Crystal record: Nb3W2C2N3 (P3m1)

The starting structure is that of NbN (P-6m2), with 2/5 of the N replaced by C and 2/5 of the Nb replaced by W in one ordered arrangement.

The geometry is from PBE (VASP, 520 eV cutoff) under symmetry constraints. Values from the machine-learned potential SevenNet-l3i5 follow a separate relaxation.

Computing times, on virtual CPUs of a shared server
Method | k-points | One run
PBE (VASP) | 12×12×2 | not given
TPSS (VASP) | 12×12×2 | not given
r2SCAN (GPAW) | 12×12×2 | 8.2 min on 8 CPUs
SevenNet-l3i5 | n/a | under 1 s on 1 CPU
One run is the wall time to compute the 10-atom cell from scratch, at fixed geometry with those k-points, plus any analysis of its bands, orbitals and charges, which differs between methods.

The density of states is a broadened average over interpolated bands, and can be 20% or more from the value at the Fermi level itself. The formation energy's elemental references include diamond-cubic C.

Trigonal, P3m1 (No. 156), with a = 2.946 Å, c = 14.400 Å
C 1b (1/3, 2/3, 0.9946), 1b (1/3, 2/3, 0.5947)
N 1b (1/3, 2/3, 0.8039), 1b (1/3, 2/3, 0.4032), 1b (1/3, 2/3, 0.2024)
Nb 1c (2/3, 1/3, 0.6995), 1c (2/3, 1/3, 0.3007), 1c (2/3, 1/3, 0.0995)
W 1c (2/3, 1/3, 0.9007), 1c (2/3, 1/3, 0.5007)

Property | Method and value
Formation energy (eV/atom) | PBE gives −0.703, SevenNet-l3i5 gives −0.453
Bulk modulus (GPa) | SevenNet-l3i5 gives 343
Density of states within 0.4 eV of E_F (states/eV per atom) | PBE gives 0.17

At 0 K, SevenNet-l3i5 finds no imaginary vibration in a supercell of 40 atoms.